Relaxed structures: LiCNS

In LiCNS, one S atom in 16 was replaced by Se or Te. All runs used one cell of 64 atoms, in which the atoms and the lattice relaxed.

Se substituting for S in LiCNS (Pnma), 1 in 16, relaxed in HSE06:
64
Lattice="0.0031 7.4324 5.3073 0.0031 -7.4324 5.3073 12.6216 0 0.0071" pbc="T T T"
S 8.635 -0.93 0.719
N 11.855 0.929 1.04
N 5.598 0.929 1.583
S 2.286 -0.932 1.936
C 11.213 -2.786 2.029
C 11.216 0.929 2.025
Li 7.493 -2.8 2.354
Li 7.488 0.929 2.354
Li 5.185 -0.964 2.929
Li 5.185 2.822 2.929
C 1.371 -0.953 3.277
C 1.371 2.811 3.277
S 10.3 -2.792 3.37
S 10.308 0.929 3.37
S 10.3 4.65 3.37
N 7.082 -4.63 3.703
N 7.079 -0.937 3.689
N 7.079 2.795 3.689
N 0.737 -4.648 4.271
N 0.728 -0.966 4.26
N 0.728 2.824 4.26
Se 3.939 0.929 4.54
S 4.013 -2.813 4.611
S 4.013 4.672 4.611
C 7.726 -4.637 4.685
C 7.721 -0.933 4.673
C 7.721 2.791 4.673
C 7.726 6.495 4.685
Li 11.45 -4.646 5.016
Li 11.446 -0.941 5.01
Li 11.446 2.799 5.01
Li 11.45 6.505 5.016
Li 1.147 -6.503 5.606
Li 1.144 -2.79 5.605
Li 1.173 0.929 5.622
Li 1.144 4.648 5.605
C 4.938 -6.503 5.922
S 8.638 -4.644 6.026
C 4.926 -2.798 5.951
S 8.633 -0.93 6.016
C 4.953 0.929 6.001
S 8.633 2.788 6.016
C 4.926 4.656 5.951
N 11.873 0.929 6.347
N 11.859 -2.793 6.353
N 11.859 4.651 6.353
N 5.571 -2.787 6.933
N 5.571 4.645 6.933
N 5.614 0.929 6.967
S 2.289 -4.642 7.243
C 11.216 -2.788 7.336
S 2.301 -0.933 7.257
C 11.225 0.929 7.325
S 2.301 2.791 7.257
Li 7.496 -2.774 7.661
Li 7.529 0.929 7.693
Li 5.167 -0.948 8.299
Li 5.167 2.806 8.299
C 1.386 -0.931 8.597
C 1.386 2.789 8.597
S 10.308 0.929 8.665
N 7.085 -0.944 9.01
N 0.741 -0.926 9.579
S 4.008 0.929 9.899

Te substituting for S in LiCNS (Pnma), 1 in 16, relaxed in HSE06:
64
Lattice="0.0032 7.4502 5.3117 0.0032 -7.4502 5.3117 12.8549 0 0.0075" pbc="T T T"
S 8.812 -0.935 0.733
N 12.021 0.931 1.033
N 5.791 0.931 1.516
S 2.23 -0.937 1.919
C 11.386 -2.789 2.032
C 11.393 0.931 2.025
Li 7.659 -2.836 2.338
Li 7.654 0.931 2.328
Li 5.401 -1.017 2.884
Li 5.401 2.88 2.884
C 1.316 -1.004 3.26
C 1.316 2.866 3.26
S 10.477 -2.808 3.376
S 10.5 0.931 3.379
S 10.477 4.671 3.376
N 7.267 -4.616 3.716
N 7.254 -0.947 3.685
N 7.254 2.809 3.685
N 0.678 -1.05 4.245
N 0.678 2.912 4.245
N 0.702 -4.673 4.281
Te 3.951 0.931 4.471
S 4.144 -2.872 4.636
S 4.144 4.734 4.636
C 7.908 -4.634 4.701
C 7.893 -0.94 4.669
C 7.893 2.803 4.669
C 7.908 6.496 4.701
Li 11.642 -4.662 5.014
Li 11.637 -0.969 4.993
Li 11.637 2.831 4.993
Li 11.642 6.525 5.014
Li 1.077 -6.519 5.624
Li 1.075 -2.806 5.617
Li 1.075 4.669 5.617
Li 1.164 0.931 5.7
C 5.101 -6.519 5.879
S 8.815 -4.653 6.045
C 5.058 -2.824 5.971
S 8.802 -0.933 6.016
S 8.802 2.795 6.016
C 5.058 4.687 5.971
C 5.119 0.931 6.104
N 12.076 0.931 6.346
N 12.029 -2.814 6.36
N 12.029 4.677 6.36
N 5.707 -2.786 6.953
N 5.815 0.931 7.04
N 5.707 4.649 6.953
S 2.233 -4.65 7.231
C 11.389 -2.799 7.344
S 2.27 -0.944 7.273
C 11.417 0.931 7.317
S 2.27 2.806 7.273
Li 7.662 -2.751 7.65
Li 7.746 0.931 7.715
Li 5.346 -0.965 8.362
Li 5.346 2.827 8.362
C 1.354 -0.931 8.613
C 1.354 2.794 8.613
S 10.492 0.931 8.654
N 7.271 -0.971 9.028
N 0.705 -0.914 9.593
S 4.133 0.931 9.887

Te substituting for S in LiCNS (Pnma), 1 in 16, relaxed in r2SCAN:
64
Lattice="0.0048 7.3825 5.3125 0.0048 -7.3825 5.3125 12.6175 0 0.0116" pbc="T T T"
S 8.663 -0.924 0.753
N 11.832 0.923 1.055
N 5.661 0.923 1.518
S 2.233 -0.935 1.908
C 11.189 -2.771 2.056
C 11.197 0.923 2.052
Li 7.516 -2.807 2.394
Li 7.507 0.923 2.397
Li 5.276 -1.001 2.812
Li 5.276 2.846 2.812
C 1.312 -0.976 3.242
C 1.312 2.822 3.242
S 10.277 -2.785 3.393
S 10.291 0.923 3.394
S 10.277 4.631 3.393
N 7.114 -4.567 3.739
N 7.108 -0.948 3.689
N 7.108 2.794 3.689
N 0.671 -1 4.235
N 0.671 2.845 4.235
N 0.704 -4.62 4.27
Te 3.901 0.923 4.479
S 4.018 -2.849 4.611
S 4.018 4.695 4.611
C 7.757 -4.588 4.73
C 7.743 -0.938 4.684
C 7.743 2.783 4.684
C 7.757 6.433 4.73
Li 11.436 -4.613 5.085
Li 11.413 -0.951 5.061
Li 11.413 2.797 5.061
Li 11.436 6.459 5.085
Li 1.107 -6.46 5.557
Li 1.098 -2.773 5.555
Li 1.12 0.923 5.6
Li 1.098 4.619 5.555
C 4.965 -6.46 5.878
C 4.939 -2.789 5.936
C 4.939 4.635 5.936
S 8.649 -0.925 6.026
S 8.649 2.771 6.026
S 8.668 -4.613 6.066
C 5.038 0.923 6.118
N 11.835 -2.777 6.376
N 11.841 0.923 6.366
N 11.835 4.623 6.376
N 5.594 -2.743 6.922
N 5.594 4.589 6.922
N 5.712 0.923 7.079
S 2.238 -4.602 7.221
S 2.272 -0.93 7.257
S 2.272 2.776 7.257
C 11.194 -2.766 7.368
C 11.194 0.923 7.354
Li 7.521 -2.73 7.706
Li 7.61 0.923 7.817
Li 5.221 -0.949 8.29
Li 5.221 2.795 8.29
C 1.355 -0.929 8.593
C 1.355 2.775 8.593
S 10.284 0.923 8.696
N 7.119 -0.97 9.051
N 0.708 -0.917 9.583
S 3.996 0.923 9.897
